Crystal record: Cu6InBi (Pmm2)

The starting structure is that of Ag3Sn (Pmmn), with Ag replaced by Cu and Sn replaced by equal parts of In and Bi in one ordered arrangement.

Method
PBE: plane-wave DFT (VASP), gave the structure
PET-MAD-S 1.6: machine-learned potential, relaxed for itself

Computing times, on virtual CPUs of a shared server
Method | k-points | One run
PBE (VASP) | 9×7×8 | not given
SCAN (GPAW) | 9×7×8 | 3.8 min on 8 CPUs
PET-MAD-S 1.6 | n/a | under 1 s on 1 CPU
One run is the wall time to compute the 8-atom cell from scratch, at fixed geometry with those k-points, plus any analysis of its bands, orbitals and charges, which differs between methods.

The density of states is a broadened average over interpolated bands, and can be 20% or more from the value at the Fermi level itself. The k-mesh alone can make changes of about 3% in the density of states, so its trend here is hardly resolved.

Properties
Method | Formation energy (eV/atom) | Volume per atom (Å³) | Bulk modulus (GPa) | Density of states at E_F (states/eV per atom)
PBE | 0.087 | 15.55 | n/a | 0.30
PET-MAD-S 1.6 | 0.102 | 14.88 | 97 | n/a

It has no band gap in PBE.

Stability
At 0 K, PET-MAD-S 1.6 finds a vibration that is very soft or unstable. In PBE it is unstable against its elements.

Structure
Orthorhombic, Pmm2 (No. 25), with a = 4.263 Å, b = 5.678 Å, c = 5.140 Å
Cu 1c (1/2, 0, 0.756), 1b (0, 1/2, 0.279), 2g (0, 0.256, 0.852), 2h (1/2, 0.277, 0.135)
In 1d (1/2, 1/2, 0.633)
Bi 1a (0, 0, 0.357)